Relaxed structures: MoGeSi

Biaxial strain was applied to MoGeSi in the (010) plane. Positive strain is tensile. Indices refer to the conventional cell of the ordered crystal (Cmcm). On the tetragonal axes of the simpler crystal in which Si and Ge aren't told apart, (010) is of the type {001}. The atoms and the rest of the lattice relaxed, so that the only stress is the imposed one.

MoGeSi (Cmcm), -2% biaxial strain in the (010) plane, relaxed in PBE (GPAW):
{"group": "Cmcm", "cell": {"a": 4.547, "b": 8.151, "c": 4.542}, "sites": [["Ge", "4c", 0, 0.4136, 0.75], ["Mo", "4c", 0, 0.2451, 0.25], ["Si", "4c", 0, 0.0866, 0.75]]}

MoGeSi (Cmcm), -1% biaxial strain in the (010) plane, relaxed in PBE (GPAW):
{"group": "Cmcm", "cell": {"a": 4.593, "b": 8.11, "c": 4.588}, "sites": [["Ge", "4c", 0, 0.4135, 0.75], ["Mo", "4c", 0, 0.2454, 0.25], ["Si", "4c", 0, 0.0866, 0.75]]}

MoGeSi (Cmcm), +1% biaxial strain in the (010) plane, relaxed in PBE (GPAW):
{"group": "Cmcm", "cell": {"a": 4.686, "b": 8.041, "c": 4.681}, "sites": [["Ge", "4c", 0, 0.4133, 0.25], ["Mo", "4c", 0, 0.246, 0.75], ["Si", "4c", 0, 0.0865, 0.25]]}

MoGeSi (Cmcm), +2% biaxial strain in the (010) plane, relaxed in PBE (GPAW):
{"group": "Cmcm", "cell": {"a": 4.733, "b": 8.012, "c": 4.728}, "sites": [["Ge", "4c", 0, 0.4132, 0.25], ["Mo", "4c", 0, 0.2462, 0.75], ["Si", "4c", 0, 0.0864, 0.25]]}

MoGeSi (Cmcm), +2% biaxial strain in the (010) plane, other dimensions held, relaxed in PBE (GPAW):
{"group": "Cmcm", "cell": {"a": 4.733, "b": 8.074, "c": 4.728}, "sites": [["Ge", "4c", 0, 0.413, 0.25], ["Mo", "4c", 0, 0.246, 0.75], ["Si", "4c", 0, 0.0868, 0.25]]}
